Crystal record: NaPdSb (P63/mmc)

This crystal was built from SrPdSb (P63/mmc) by replacing Sr by Na.

Our DFT code relaxed the cell in r2SCAN, with our DFT code's soft PAW datasets, plane waves to 500 eV, Gaussian smearing of 0.1 eV. That geometry also served for RPA@r2SCAN (VASP). A copy was also relaxed with the hybrid HSE06 (our DFT code) and PBEsol (VASP).

Computing times, on virtual CPUs of a shared Intel Xeon server
Method | k-points | One run
r2SCAN (our DFT code) | 9×9×4 | 84 s on 1 CPU
r2SCAN (GPAW) | 9×9×4 | not given
PBEsol (VASP) | 9×9×4 | not given
MS1 (VASP) | 9×9×4 | not given
r2SCAN+SOC (our DFT code) | 9×9×4 | 1.8 min on 1 CPU
HSE06 (our DFT code) | 7×7×3 | 5 min on 2 CPUs
RPA@r2SCAN (VASP) | n/a | not given
One run is the wall time to compute the 6-atom cell from scratch, at fixed geometry with those k-points, plus any analysis of its bands, orbitals and charges, which differs between methods. The RPA's time for a cell covers about twenty starts of its program, on the primitive cell and several k-meshes, which count as one run.

The cell's proportions changed by 59% as it relaxed. A machine-learned potential finds that this structure, once disturbed, distorts and gains at least 34 meV per atom. The RPA's numerical error is about 5 meV per atom in a crystal with a clear gap and 15 in one without, or at times three times that, so it doesn't resolve smaller differences. HSE06 tends to make a metal's bands too wide and its moments too large, so a GGA is often nearer to measurement. The density of states is a broadened average over interpolated bands, and can be 20% or more from the value at the Fermi level itself.

The crystal is hexagonal (P63/mmc). Its primitive cell in extended XYZ format, in Å:
6
Lattice="4.7668 0 0 -2.3834 4.1281 0 0 0 6.0386" pbc="T T T"
Na 0 0 0
Na 0 0 3.019
Pd 0 2.752 1.51
Pd 2.383 1.376 4.529
Sb 0 2.752 4.529
Sb 2.383 1.376 1.51

At 0 K, HSE06 finds no imaginary vibration at the zone centre, though the machine-learned potential PET-OMat-S finds it unstable, with imaginary vibration at the zone centre (down to 39i cm⁻¹).

Formation energy (eV/atom): r2SCAN gives −0.436, HSE06 gives −0.504, PBEsol gives −0.380, RPA@r2SCAN gives −0.433
Volume per atom (Å³): r2SCAN gives 19.80, HSE06 gives 19.54, PBEsol gives 19.36
Density of states at E_F (states/eV per atom): r2SCAN gives 0.48, PBEsol gives 0.49

It has no band gap in r2SCAN, and the states at the Fermi level are mainly Sb p and Pd d. It has none in HSE06 either. With 13×13×6 k-points in place of 9×9×4, r2SCAN gives a density of states at E_F of 0.39 states/eV per atom.